Relaxed structures: Hf3Zr2C5

A uniaxial stress strained Hf3Zr2C5 along [001]. Positive strain is tensile. Indices refer to the conventional cell of the ordered crystal (C2/m). On the cubic axes of the simpler crystal in which Zr and Hf aren't told apart, [001] is of the type <111>. The atoms and the rest of the lattice relaxed, so that the only stress is the imposed one.

Hf3Zr2C5 (C2/m), relaxed in r2SCAN (VASP):
{"group": "C2/m", "cell": {"a": 10.94, "b": 3.3, "c": 8.08, "beta": 119.52}, "sites": [["C", "2d", 0, 0.5, 0.5], ["C", "4i", 0.0976, 0, 0.8992], ["C", "4i", 0.1987, 0.5, 0.3014], ["Hf", "2b", 0, 0.5, 0], ["Hf", "4i", 0.1002, 0, 0.4005], ["Zr", "4i", 0.2002, 0.5, 0.7997]]}

Hf3Zr2C5 (C2/m), -1.6% uniaxial strain along [001], relaxed in PBE (VASP):
{"group": "C2/m", "cell": {"a": 10.944, "b": 3.317, "c": 7.962, "beta": 119.01}, "sites": [["C", "2d", 0, 0.5, 0.5], ["C", "4i", 0.098, 0, 0.8993], ["C", "4i", 0.1989, 0.5, 0.3011], ["Hf", "2b", 0, 0.5, 0], ["Hf", "4i", 0.1001, 0, 0.4005], ["Zr", "4i", 0.2002, 0.5, 0.7999]]}

Hf3Zr2C5 (C2/m), -0.8% uniaxial strain along [001], relaxed in PBE (VASP):
{"group": "C2/m", "cell": {"a": 10.949, "b": 3.311, "c": 8.027, "beta": 119.26}, "sites": [["C", "2d", 0, 0.5, 0.5], ["C", "4i", 0.098, 0, 0.8994], ["C", "4i", 0.1989, 0.5, 0.3011], ["Hf", "2b", 0, 0.5, 0], ["Hf", "4i", 0.1001, 0, 0.4005], ["Zr", "4i", 0.2002, 0.5, 0.7999]]}

Hf3Zr2C5 (C2/m), +0.8% uniaxial strain along [001], relaxed in PBE (VASP):
{"group": "C2/m", "cell": {"a": 10.962, "b": 3.3, "c": 8.156, "beta": 119.75}, "sites": [["C", "2d", 0, 0.5, 0.5], ["C", "4i", 0.098, 0, 0.8994], ["C", "4i", 0.1989, 0.5, 0.3012], ["Hf", "2b", 0, 0.5, 0], ["Hf", "4i", 0.1002, 0, 0.4006], ["Zr", "4i", 0.2002, 0.5, 0.7999]]}

Hf3Zr2C5 (C2/m), +1.6% uniaxial strain along [001], relaxed in PBE (VASP):
{"group": "C2/m", "cell": {"a": 10.97, "b": 3.295, "c": 8.221, "beta": 120.0}, "sites": [["C", "2d", 0, 0.5, 0.5], ["C", "4i", 0.098, 0, 0.8994], ["C", "4i", 0.1989, 0.5, 0.3013], ["Hf", "2b", 0, 0.5, 0], ["Hf", "4i", 0.1003, 0, 0.4007], ["Zr", "4i", 0.2002, 0.5, 0.7999]]}

Hf3Zr2C5 (C2/m), +1.6% uniaxial strain along [001], relaxed in r2SCAN (VASP):
{"group": "C2/m", "cell": {"a": 10.956, "b": 3.29, "c": 8.209, "beta": 120.0}, "sites": [["C", "2d", 0, 0.5, 0.5], ["C", "4i", 0.0976, 0, 0.8993], ["C", "4i", 0.1988, 0.5, 0.3015], ["Hf", "2b", 0, 0.5, 0], ["Hf", "4i", 0.1003, 0, 0.4007], ["Zr", "4i", 0.2001, 0.5, 0.7998]]}

Hf3Zr2C5 (C2/m), +1.6% uniaxial strain along [001], other dimensions held, relaxed in PBE (VASP):
{"group": "C2/m", "cell": {"a": 10.998, "b": 3.305, "c": 8.221, "beta": 119.9}, "sites": [["C", "2d", 0, 0.5, 0.5], ["C", "4i", 0.098, 0, 0.8994], ["C", "4i", 0.1989, 0.5, 0.3013], ["Hf", "2b", 0, 0.5, 0], ["Hf", "4i", 0.1003, 0, 0.4007], ["Zr", "4i", 0.2002, 0.5, 0.7999]]}
